Computed properties of Sn2Ge2SeTe3 (Cm)

The starting structure is that of GeTe (R3m), with 1/2 of the Ge replaced by Sn and 1/4 of the Te replaced by Se in one ordered arrangement.

PBE: plane-wave DFT (VASP), gave the structure
HSE06@PBE: hybrid DFT (GPAW), at the PBE geometry
PET-OMat-S: machine-learned potential, relaxed for itself
r2SCAN: meta-GGA DFT (VASP), at the PBE geometry

Computing times, on virtual CPUs of a shared server
Method | k-points | One run
PBE (VASP) | 7×7×2 | not given
r2SCAN (VASP) | 7×7×2 | not given
HSE06@PBE (GPAW) | 4×4×1 | 80 s on 2 CPUs
PET-OMat-S | n/a | under 1 s on 1 CPU
One run is the wall time to compute the 8-atom cell from scratch, at fixed geometry with those k-points, plus any analysis of its bands, orbitals and charges, which differs between methods.

Spin-orbit coupling is left out of the properties listed below, though the crystal holds Te.

data_Sn2Ge2SeTe3
_symmetry_space_group_name_H-M 'Cm'
_symmetry_Int_Tables_number 8
_cell_length_a 7.718
_cell_length_b 4.309
_cell_length_c 14.512
_cell_angle_alpha 90
_cell_angle_beta 101.85
_cell_angle_gamma 90
loop_
_atom_site_label
_atom_site_fract_x
_atom_site_fract_y
_atom_site_fract_z
Ge1 0.0174 0 0.0092
Ge2 0.5025 0 0.4946
Se1 0.3378 0 0.1263
Sn1 0.2493 0 0.7514
Sn2 0.7431 0 0.2372
Te1 0.6043 0 0.8964
Te2 0.8445 0 0.6228
Te3 0.0961 0 0.3832

Property | Method and value
Band gap (eV) | PBE gives 0.43, HSE06@PBE gives 0.65, r2SCAN gives 0.55
Formation energy (eV/atom) | PBE gives −0.214, PET-OMat-S gives −0.224
Volume per atom (Å³) | PBE gives 29.52, PET-OMat-S gives 29.71
Bulk modulus (GPa) | PET-OMat-S gives 29
Harmonic-mean electron mass (m_e) | PBE gives 0.215, r2SCAN gives 0.200

In PBE the gap is nearly direct; the valence edge is mainly Te p and Sn s.

At 0 K, PET-OMat-S finds no imaginary vibration in a supercell of 32 atoms.